Relaxed structures: In3Al2AsSb4

One point defect at a time was put into In3Al2AsSb4: In-on-Al antisite (next to 4 Sb); Al-on-In antisite (site 3 of 3); Sb-on-In antisite (site 3 of 3). The perfect cell has 30 atoms. Its lattice was held, and the atoms relaxed.

A neutral In-on-Al antisite (next to 4 Sb) in In3Al2AsSb4 (Cm), 30-atom cell, relaxed in PBE (VASP):
30
Lattice="-7.4811 -6.7597 0.0207 -7.4811 6.7597 0.0207 5.4674 0 -9.5956" pbc="T T T"
Sb 0.575 -2.25 -9.018
Sb -6.777 0 -8.998
Sb 0.575 2.25 -9.018
In -6.13 -2.265 -7.443
In 1.287 0 -7.44
In -6.13 2.265 -7.443
Sb -3.278 -2.267 -7.298
Sb -3.278 2.267 -7.298
Sb -10.836 0 -7.169
In -2.525 0 -5.765
In -2.502 -4.496 -5.727
In -2.502 4.496 -5.727
As -7.374 -2.241 -5.064
As 0.062 0 -5.054
As -7.374 2.241 -5.064
Al -6.856 -4.494 -3.922
Al -6.826 0 -3.9
Al -6.856 4.494 -3.922
Sb -4.207 -4.509 -3.439
Sb -4.177 0 -3.442
Sb -4.207 4.509 -3.439
In -3.479 -2.263 -1.886
In -10.894 0 -1.89
In -3.479 2.263 -1.886
Sb -8.131 -4.402 -1.552
Sb -8.131 4.402 -1.552
Sb -8.066 0 -1.495
Al -7.493 -2.232 -0.077
In -0.025 0 -0.112
Al -7.493 2.232 -0.077

A neutral Al-on-In antisite (site 3 of 3) in In3Al2AsSb4 (Cm), 30-atom cell, relaxed in PBE (VASP):
30
Lattice="-7.4811 -6.7597 0.0207 -7.4811 6.7597 0.0207 5.4674 0 -9.5956" pbc="T T T"
Sb 0.652 -2.253 -9.149
Sb -6.929 -0.012 -9.012
Sb 0.552 2.266 -9.032
In -6.138 -2.253 -7.455
In 1.312 -0.012 -7.507
In -6.169 2.265 -7.486
Sb -3.305 -6.742 -7.281
Sb -3.258 -2.253 -7.309
Sb -3.305 2.235 -7.281
In -2.528 4.506 -5.761
In -2.508 -4.494 -5.728
In -2.508 -0.012 -5.728
As -7.389 -2.253 -5.056
As 0.117 0.001 -5.079
As -7.365 2.252 -5.058
Al -6.819 -4.495 -3.886
Al -6.819 -0.011 -3.886
Al -6.863 4.506 -3.875
Sb -4.153 -4.411 -3.37
Sb -4.153 -0.096 -3.37
Sb -4.196 4.506 -3.424
Al -3.449 -2.253 -1.907
In -10.933 0.02 -1.866
In -3.452 2.233 -1.886
Sb -8.089 -4.51 -1.485
Sb -8.089 0.003 -1.485
Sb -8.221 4.506 -1.498
Al -7.458 -2.253 -0.097
Al -0.051 -0.013 -0.1
Al -7.532 2.267 -0.079

A neutral Sb-on-In antisite (site 3 of 3) in In3Al2AsSb4 (Cm), 30-atom cell, relaxed in PBE (VASP):
30
Lattice="-7.4811 -6.7597 0.0207 -7.4811 6.7597 0.0207 5.4674 0 -9.5956" pbc="T T T"
Sb -6.909 0.008 -8.998
Sb 0.572 2.246 -9.018
Sb 0.472 -2.253 -8.911
In -6.172 -2.253 -7.446
In 1.328 0.024 -7.442
In -6.153 2.23 -7.421
Sb -3.315 -2.253 -7.325
Sb -10.772 -0.006 -7.283
Sb -3.291 2.259 -7.304
In -2.483 -4.492 -5.804
In -2.483 -0.014 -5.804
In -2.507 4.506 -5.763
As -7.393 -2.253 -5.05
As 0.101 0.011 -5.048
As -7.381 2.243 -5.027
Al -6.877 -4.487 -3.896
Al -6.877 -0.019 -3.896
Al -6.812 4.506 -3.923
Sb -4.21 -4.544 -3.504
Sb -4.21 0.037 -3.504
Sb -4.17 4.506 -3.449
Sb -3.437 -2.253 -1.86
In -10.936 0 -1.857
In -3.455 2.253 -1.877
Sb -8.096 -4.514 -1.487
Sb -8.096 0.007 -1.487
Sb -7.918 4.506 -1.476
Al -7.552 -2.253 -0.096
Al -0.005 0.019 -0.091
Al -7.486 2.235 -0.07
